CoAgAl6 (P-6m2)

This crystal was modelled from IrAgAl6 (P-6m2; itself made from IrAl3 by substitution) by replacing Ir by Co.

Method
VASP relaxed the cell in PBE, with PBE PAW potentials (Al, Co, Ag), a 450 eV cutoff, Gaussian smearing of 0.1 eV. A copy was also relaxed with the machine-learned potential PET-OMat-S.

Computing times, on virtual CPUs of a shared server
Method | k-points | One run
PBE (VASP) | 9×9×5 | 77 s on 1 CPU
r2SCAN (VASP) | 9×9×5 | 3.6 min on 2 CPUs
PET-OMat-S | n/a | under 1 s on 1 CPU
One run is the wall time to compute the 8-atom cell from scratch, at fixed geometry with those k-points, plus any analysis of its bands, orbitals and charges, which differs between methods.

A machine-learned potential finds that this structure, once disturbed, distorts and gains at least 96 meV per atom. The density of states is a broadened average over interpolated bands, and can be 20% or more from the value at the Fermi level itself. The properties listed below are for a state with no moment on Co.

Properties
Property | PBE | PET-OMat-S
Formation energy (eV/atom) | −0.047 | −0.059
Volume per atom (Å³) | 16.07 | 16.06
Density of states at E_F (states/eV per atom) | 0.50 | n/a

It has no band gap in PBE, and the states at the Fermi level are mainly Co d and Al s.

Stability
At 0 K, PET-OMat-S finds it unstable against strain.

Structure
The crystal is hexagonal (P-6m2). Its primitive cell in extended XYZ format, in Å:
8
Lattice="4.3235 0 0 -2.1617 3.7442 0 0 0 7.9417" pbc="T T T"
Al 2.162 1.248 0
Al 2.162 1.248 3.971
Al 0 0 2.688
Al 0 2.496 6.419
Al 0 2.496 1.523
Al 0 0 5.253
Ag 0 0 0
Co 0 2.496 3.971